Li2BiGaO4 (P-3m1)

This crystal was derived from Ag2BiGaO4 (P-3m1; itself made from AgGaO2 by substitution) by replacing Ag by Li.

How was it computed?
The geometry is from r2SCAN (VASP, 520 eV cutoff) under symmetry constraints. Single-point runs followed with mBJ (VASP). Values from PBEsol (VASP) and the machine-learned potential MACE-MPA-0 follow a separate relaxation.

Computing times, on virtual CPUs of a shared AMD EPYC server
Method | k-points | One run
r2SCAN (VASP) | 9×9×2 | 5.7 min on 1 CPU
PBEsol (VASP) | 9×9×2 | 78 s on 1 CPU
mBJ (VASP) | 9×9×2 | 2.9 min on 1 CPU
MACE-MPA-0 | n/a | under 1 s on 1 CPU
One run is the wall time to compute the 8-atom cell from scratch, at fixed geometry with those k-points, plus any analysis of its bands, orbitals and charges, which differs between methods.

A machine-learned potential finds that this structure, once disturbed, distorts and gains at least 191 meV per atom. Spin-orbit coupling is left out of the properties listed below, though the crystal holds Bi.

Where are the atoms?
Trigonal, P-3m1 (No. 164), with a = 3.278 Å, c = 11.754 Å
O 2d (1/3, 2/3, 0.4201), 2d (1/3, 2/3, 0.1183)
Ga 1b (0, 0, 1/2)
Li 2d (1/3, 2/3, 0.2687)
Bi 1a (0, 0, 0)

Ga has 6 O at 2.11 Å; Bi has 6 O at 2.35 Å.

What does the calculation predict?
Band gap (eV): r2SCAN gives 1.28, mBJ gives 2.53, PBEsol gives 0.87
Formation energy (eV/atom): r2SCAN gives −1.541, PBEsol gives −1.480, MACE-MPA-0 gives −1.541
Volume per atom (Å³): r2SCAN gives 13.68, PBEsol gives 13.64, MACE-MPA-0 gives 14.16
Harmonic-mean electron mass (m_e): r2SCAN gives 0.317, mBJ gives 0.427, PBEsol gives 0.298
Highest TO phonon at Γ (cm⁻¹): PBEsol gives 900, MACE-MPA-0 gives 833

In r2SCAN the gap is indirect; the valence edge is mainly O p and Bi s; the conduction edge is mainly Ga s and O s.

What is known of its stability?
At 0 K, PBEsol finds it unstable, with imaginary vibration at the zone centre (down to 135i cm⁻¹).